Relaxed structures: BeMgGe2As4

In BeMgGe2As4, every Ge atom was replaced by Si or Sn. Each began in the structure of BeMgGe2As4, and the atoms and the lattice relaxed within its symmetry.

BeMgGe2As4 (I-42m), relaxed in rVV10 (VASP):
{"group": "I-42m", "cell": {"a": 5.766, "c": 11.242}, "sites": [["As", "8i", 0.2279, 0.2279, 0.8836], ["Be", "2a", 0, 0, 0], ["Ge", "4d", 0, 0.5, 0.25], ["Mg", "2b", 0, 0, 0.5]]}

BeMgGe2As4 (I-42m), relaxed in BEEF-vdW (VASP):
{"group": "I-42m", "cell": {"a": 5.735, "c": 11.246}, "sites": [["As", "8i", 0.2279, 0.2279, 0.8823], ["Be", "2a", 0, 0, 0], ["Ge", "4d", 0, 0.5, 0.25], ["Mg", "2b", 0, 0, 0.5]]}

BeMgGe2As4 (I-42m), relaxed in r2SCAN+SOC (our DFT code):
{"group": "I-42m", "cell": {"a": 5.627, "c": 11.153}, "sites": [["As", "8i", 0.2283, 0.2283, 0.8803], ["Be", "2a", 0, 0, 0], ["Ge", "4d", 0, 0.5, 0.25], ["Mg", "2b", 0, 0, 0.5]]}

BeMgGe2As4 (I-42m), relaxed in r2SCAN0 (our DFT code):
{"group": "I-42m", "cell": {"a": 5.581, "c": 11.143}, "sites": [["As", "8i", 0.2285, 0.2285, 0.8792], ["Be", "2a", 0, 0, 0], ["Ge", "4d", 0, 0.5, 0.25], ["Mg", "2b", 0, 0, 0.5]]}

BeMgSi2As4 (I-42m), relaxed in PBEsol (our DFT code):
{"group": "I-42m", "cell": {"a": 5.481, "c": 11.1}, "sites": [["As", "8i", 0.2269, 0.2269, 0.8757], ["Be", "2a", 0, 0, 0], ["Mg", "2b", 0, 0, 0.5], ["Si", "4d", 0, 0.5, 0.25]]}

BeMgSi2As4 (I-42m), relaxed in BEEF-vdW (VASP):
{"group": "I-42m", "cell": {"a": 5.561, "c": 11.238}, "sites": [["As", "8i", 0.2283, 0.2283, 0.876], ["Be", "2a", 0, 0, 0], ["Mg", "2b", 0, 0, 0.5], ["Si", "4d", 0, 0.5, 0.25]]}

BeMgSi2As4 (I-42m), relaxed in r2SCAN+SOC (our DFT code):
{"group": "I-42m", "cell": {"a": 5.486, "c": 11.164}, "sites": [["As", "8i", 0.2284, 0.2284, 0.8749], ["Be", "2a", 0, 0, 0], ["Mg", "2b", 0, 0, 0.5], ["Si", "4d", 0, 0.5, 0.25]]}

BeMgSi2As4 (I-42m), relaxed in r2SCAN0 (our DFT code):
{"group": "I-42m", "cell": {"a": 5.455, "c": 11.138}, "sites": [["As", "8i", 0.2286, 0.2286, 0.8742], ["Be", "2a", 0, 0, 0], ["Mg", "2b", 0, 0, 0.5], ["Si", "4d", 0, 0.5, 0.25]]}

BeMgSi2As4 (I-42m), relaxed in HSE06 (VASP):
{"group": "I-42m", "cell": {"a": 5.477, "c": 11.144}, "sites": [["As", "8i", 0.228, 0.228, 0.8748], ["Be", "2a", 0, 0, 0], ["Mg", "2b", 0, 0, 0.5], ["Si", "4d", 0, 0.5, 0.25]]}

BeMgSn2As4 (I-42m), relaxed in PBEsol (our DFT code):
{"group": "I-42m", "cell": {"a": 5.893, "c": 11.267}, "sites": [["As", "8i", 0.2263, 0.2263, 0.8915], ["Be", "2a", 0, 0, 0], ["Mg", "2b", 0, 0, 0.5], ["Sn", "4d", 0, 0.5, 0.25]]}

BeMgSn2As4 (I-42m), relaxed in rVV10 (VASP):
{"group": "I-42m", "cell": {"a": 6.007, "c": 11.496}, "sites": [["As", "8i", 0.2274, 0.2274, 0.8928], ["Be", "2a", 0, 0, 0], ["Mg", "2b", 0, 0, 0.5], ["Sn", "4d", 0, 0.5, 0.25]]}

BeMgSn2As4 (I-42m), relaxed in BEEF-vdW (VASP):
{"group": "I-42m", "cell": {"a": 5.991, "c": 11.51}, "sites": [["As", "8i", 0.2273, 0.2273, 0.8918], ["Be", "2a", 0, 0, 0], ["Mg", "2b", 0, 0, 0.5], ["Sn", "4d", 0, 0.5, 0.25]]}

BeMgSn2As4 (I-42m), relaxed in r2SCAN+SOC (our DFT code):
{"group": "I-42m", "cell": {"a": 5.894, "c": 11.386}, "sites": [["As", "8i", 0.2276, 0.2276, 0.89], ["Be", "2a", 0, 0, 0], ["Mg", "2b", 0, 0, 0.5], ["Sn", "4d", 0, 0.5, 0.25]]}

BeMgSn2As4 (I-42m), relaxed in r2SCAN0 (our DFT code):
{"group": "I-42m", "cell": {"a": 5.852, "c": 11.361}, "sites": [["As", "8i", 0.2277, 0.2277, 0.8888], ["Be", "2a", 0, 0, 0], ["Mg", "2b", 0, 0, 0.5], ["Sn", "4d", 0, 0.5, 0.25]]}

BeMgSn2As4 (I-42m), relaxed in HSE06 (VASP):
{"group": "I-42m", "cell": {"a": 5.879, "c": 11.378}, "sites": [["As", "8i", 0.2272, 0.2272, 0.8897], ["Be", "2a", 0, 0, 0], ["Mg", "2b", 0, 0, 0.5], ["Sn", "4d", 0, 0.5, 0.25]]}

BeMgSi2As4 (I-42m), held on the lattice of BeMgGe2As4, relaxed in r2SCAN (our DFT code):
{"group": "I-42m", "cell": {"a": 5.626, "c": 11.154}, "sites": [["As", "8i", 0.2288, 0.2288, 0.8753], ["Be", "2a", 0, 0, 0], ["Mg", "2b", 0, 0, 0.5], ["Si", "4d", 0, 0.5, 0.25]]}

BeMgSi2As4 (I-42m), held on the lattice of BeMgGe2As4, relaxed in PBEsol (our DFT code):
{"group": "I-42m", "cell": {"a": 5.63, "c": 11.069}, "sites": [["As", "8i", 0.2272, 0.2272, 0.8762], ["Be", "2a", 0, 0, 0], ["Mg", "2b", 0, 0, 0.5], ["Si", "4d", 0, 0.5, 0.25]]}

BeMgSi2As4 (I-42m), held on the lattice of BeMgGe2As4, relaxed in BEEF-vdW (VASP):
{"group": "I-42m", "cell": {"a": 5.736, "c": 11.245}, "sites": [["As", "8i", 0.2287, 0.2287, 0.8766], ["Be", "2a", 0, 0, 0], ["Mg", "2b", 0, 0, 0.5], ["Si", "4d", 0, 0.5, 0.25]]}

BeMgSi2As4 (I-42m), held on the lattice of BeMgGe2As4, relaxed in r2SCAN+SOC (our DFT code):
{"group": "I-42m", "cell": {"a": 5.627, "c": 11.153}, "sites": [["As", "8i", 0.2288, 0.2288, 0.8753], ["Be", "2a", 0, 0, 0], ["Mg", "2b", 0, 0, 0.5], ["Si", "4d", 0, 0.5, 0.25]]}

BeMgSi2As4 (I-42m), held on the lattice of BeMgGe2As4, relaxed in r2SCAN0 (our DFT code):
{"group": "I-42m", "cell": {"a": 5.581, "c": 11.144}, "sites": [["As", "8i", 0.229, 0.229, 0.8744], ["Be", "2a", 0, 0, 0], ["Mg", "2b", 0, 0, 0.5], ["Si", "4d", 0, 0.5, 0.25]]}

BeMgSi2As4 (I-42m), held on the lattice of BeMgGe2As4, relaxed in HSE06 (VASP):
{"group": "I-42m", "cell": {"a": 5.614, "c": 11.15}, "sites": [["As", "8i", 0.2284, 0.2284, 0.875], ["Be", "2a", 0, 0, 0], ["Mg", "2b", 0, 0, 0.5], ["Si", "4d", 0, 0.5, 0.25]]}
